HfWCo (Fmmm)

The starting structure is that of Ta2Co (I4/mcm), with Ta replaced by equal parts of Hf and W in one ordered arrangement.

PBEsol: plane-wave DFT (Quantum ESPRESSO), gave the structure
MACE-MPA-0: machine-learned potential, relaxed for itself

Computing times, on virtual CPUs of a shared server
Method | k-points | One run
PBEsol (Quantum ESPRESSO) | 10×10×10 | 3.7 min on 8 CPUs
MACE-MPA-0 | n/a | under 1 s on 1 CPU
One run is the wall time to compute the 6-atom cell from scratch, at fixed geometry with those k-points, plus any analysis of its bands, orbitals and charges, which differs between methods.

The density of states is a broadened average over interpolated bands, and can be 20% or more from the value at the Fermi level itself. The properties listed below are for a state with no moment on Co.

{"space_group": "Fmmm (No. 69)", "abc_angstrom": [4.909, 8.517, 8.631], "angles": [90, 90, 90], "sites": [["Co", "8f", 0.25, 0.25, 0.25], ["Hf", "8i", 0, 0, 0.1618], ["W", "8h", 0, 0.341, 0]]}

Formation energy (eV/atom): PBEsol gives −0.158, MACE-MPA-0 gives −0.129
Volume per atom (Å³): PBEsol gives 15.04, MACE-MPA-0 gives 15.74
Bulk modulus (GPa): MACE-MPA-0 gives 170
Density of states at E_F (states/eV per atom): PBEsol gives 0.79

It has no band gap in PBEsol, and the states at the Fermi level are mainly Co d, W d and Hf d.

At 0 K, MACE-MPA-0 finds no imaginary vibration in a supercell of 48 atoms.